Computed properties of HfIrAu2 (P4/mmm)

HfIrAu2 was derived from HfIrRh2 (P4/mmm) by replacing Rh by Au.

Structure relaxed by r2SCAN in our DFT code. Relaxed separately: PBEsol (our DFT code).

Computing times, on virtual CPUs of a shared AMD EPYC server
Method | k-points | One run
r2SCAN (our DFT code) | 10×10×10 | 42 s on 1 CPU
PBEsol (our DFT code) | 10×10×10 | 35 s on 1 CPU
rSCAN (GPAW) | 10×10×10 | not given
HSE06 (our DFT code) | 8×8×8 | 39 s on 4 CPUs
One run is the wall time to compute the 4-atom cell from scratch, at fixed geometry with those k-points, plus any analysis of its bands, orbitals and charges, which differs between methods.

The plasma energy is the unscreened one, from the bands' slopes on the Fermi surface, which was sampled on a fine grid of its own, and not on the k-mesh. It is not the plasmon's energy, which is shifted by transitions between bands. Among metals that have been measured, Drude fits to optical data mostly come within 10% of such values for simple and noble metals. They are up to about 40% lower for transition metals and their compounds, and lower still for strongly correlated ones. The mean over directions is a root mean square, and can be far from the value in any one direction: here the values in the basal plane and along c differ by a factor of up to 1.6. Spin-orbit coupling can matter with Au, Hf and Ir: in tests on metals with 5d elements, it lowered the plasma energy by 5% typically and 17% at most. The resistivity is only the part that phonons cause in a perfect, ordered crystal, by the Boltzmann equation with harmonic phonons and no thermal expansion. In tests, half of 74 compounds measured 1.1 to 2 times r2SCAN's value, or 1.2 to 2.1 times PBEsol's, in part from their defects. A quarter measured more, carbides often several times as much, and a few about a third less than was computed. Spin-orbit coupling is left out, and can matter with Au or Hf or Ir: in tests with Ta, W, Re, Ir and Pt, leaving it out put the resistivity 4 to 36% low. The mean over directions is the inverse of the mean conductivity, and is near a polycrystal's value.

Tetragonal, P4/mmm (No. 123), with a = 4.048 Å, c = 4.150 Å
Au 2e (0, 1/2, 1/2)
Hf 1a (0, 0, 0)
Ir 1c (1/2, 1/2, 0)

Property | Method and value
Formation energy (eV/atom) | r2SCAN gives −0.406, PBEsol gives −0.406
Volume per atom (Å³) | r2SCAN gives 17.00, PBEsol gives 16.69
Resistivity from phonons at 300 K (mean over directions), in μΩ cm | r2SCAN gives 36.3, PBEsol gives 33.0
Drude plasma energy (mean over directions), in eV | r2SCAN gives 4.15, PBEsol gives 4.02

It has no band gap in r2SCAN. It has none in HSE06 either.

At 0 K, r2SCAN finds no imaginary vibration in a supercell of 108 atoms.